Relaxed structures: TaPtAs2Br2

A uniaxial stress strained TaPtAs2Br2 along [010]. Positive strain is tensile. Indices refer to the conventional cell of the ordered crystal (Pm). The atoms and the rest of the lattice relaxed, so that the only stress is the imposed one.

TaPtAs2Br2 (Pm), -0.5% uniaxial strain along [010], relaxed in PBE+D3(BJ) (VASP):
{"group": "Pm", "cell": {"a": 5.923, "b": 3.244, "c": 7.46, "beta": 111.51}, "sites": [["As", "1a", 0.2739, 0, 0.7924], ["As", "1b", 0.6391, 0.5, 0.7049], ["Br", "1a", 0.8024, 0, 0.3348], ["Br", "1b", 0.2567, 0.5, 0.1992], ["Pt", "1a", 0.9215, 0, 0.9231], ["Ta", "1b", 0.6064, 0.5, 0.0456]]}

TaPtAs2Br2 (Pm), +0.5% uniaxial strain along [010], relaxed in PBE+D3(BJ) (VASP):
{"group": "Pm", "cell": {"a": 5.901, "b": 3.277, "c": 7.463, "beta": 111.64}, "sites": [["As", "1a", 0.2752, 0, 0.7932], ["As", "1b", 0.64, 0.5, 0.7057], ["Br", "1a", 0.8011, 0, 0.3344], ["Br", "1b", 0.2548, 0.5, 0.198], ["Pt", "1a", 0.9217, 0, 0.9232], ["Ta", "1b", 0.6071, 0.5, 0.0455]]}

TaPtAs2Br2 (Pm), +1% uniaxial strain along [010], relaxed in PBE+D3(BJ) (VASP):
{"group": "Pm", "cell": {"a": 5.892, "b": 3.293, "c": 7.463, "beta": 111.78}, "sites": [["As", "1a", 0.2756, 0, 0.7938], ["As", "1b", 0.6409, 0.5, 0.7059], ["Br", "1a", 0.8004, 0, 0.3341], ["Br", "1b", 0.2538, 0.5, 0.1977], ["Pt", "1a", 0.922, 0, 0.9233], ["Ta", "1b", 0.6072, 0.5, 0.0451]]}

TaPtAs2Br2 (Pm), +1% uniaxial strain along [010], other dimensions held, relaxed in PBE+D3(BJ) (VASP):
{"group": "Pm", "cell": {"a": 5.911, "b": 3.293, "c": 7.46, "beta": 111.55}, "sites": [["As", "1a", 0.276, 0, 0.7938], ["As", "1b", 0.6436, 0.5, 0.7069], ["Br", "1a", 0.7985, 0, 0.3331], ["Br", "1b", 0.2533, 0.5, 0.1976], ["Pt", "1a", 0.9225, 0, 0.9239], ["Ta", "1b", 0.606, 0.5, 0.0447]]}
